Sn4Se7S (P1)

Sn4Se7S was derived from SnS2 (Fd-3m) by relaxing it anew from a structure of space group I-42d, then replacing 87.5% of the S by Se in an ordered pattern.

VASP relaxed the cell in PBEsol, with PBE PAW potentials (S, Se, Sn_d), a 450 eV cutoff, Gaussian smearing of 0.02 eV. That geometry also served for the hybrid PBE0 (VASP). A copy was also relaxed with the machine-learned potential PET-MAD-S 1.6.

Computing times, on virtual CPUs of a shared server
Method | k-points | One run
PBEsol (VASP) | 4×4×3 | 2.9 min on 2 CPUs
r2SCAN (VASP) | 4×4×3 | 3.4 min on 2 CPUs
PBE0 (VASP) | 2×2×2 | 7.1 min on 6 CPUs
PET-MAD-S 1.6 | n/a | under 1 s on 1 CPU
One run is the wall time to compute the 12-atom cell from scratch, at fixed geometry with those k-points, plus any analysis of its bands, orbitals and charges, which differs between methods.

The formation energy's elemental references include the S8 molecule.

data_Sn4Se7S
_symmetry_space_group_name_H-M 'P1'
_symmetry_Int_Tables_number 1
_cell_length_a 6.709
_cell_length_b 6.739
_cell_length_c 8.229
_cell_angle_alpha 90.04
_cell_angle_beta 90.5
_cell_angle_gamma 104.72
loop_
_atom_site_label
_atom_site_fract_x
_atom_site_fract_y
_atom_site_fract_z
Se1 0.6289 0.3892 0.7668
Se2 0.1405 0.8881 0.265
Se3 0.635 0.8896 0.4851
Se4 0.1418 0.3865 0.99
Se5 0.1055 0.8581 0.7356
Se6 0.6152 0.3553 0.2413
Se7 0.6086 0.8625 0.0131
S1 0.1261 0.3729 0.5018
Sn1 0.4955 0.0001 0.7483
Sn2 0.0055 0.4988 0.2535
Sn3 0.9991 0.9977 0.0001
Sn4 0.4982 0.5012 0.4994

Method | Band gap (eV) | Formation energy (eV/atom) | Volume per atom (Å³) | Bulk modulus (GPa)
PBEsol | 1.05 | −0.269 | 29.99 | n/a
PBE0 | 2.75 | n/a | n/a | n/a
PET-MAD-S 1.6 | n/a | −0.393 | 31.16 | 16

In PBEsol the gap is direct in this ordered cell; the valence edge is mainly Se p; the conduction edge is mainly Se p and Sn s.

At 0 K, PET-MAD-S 1.6 finds no imaginary vibration in a supercell of 48 atoms.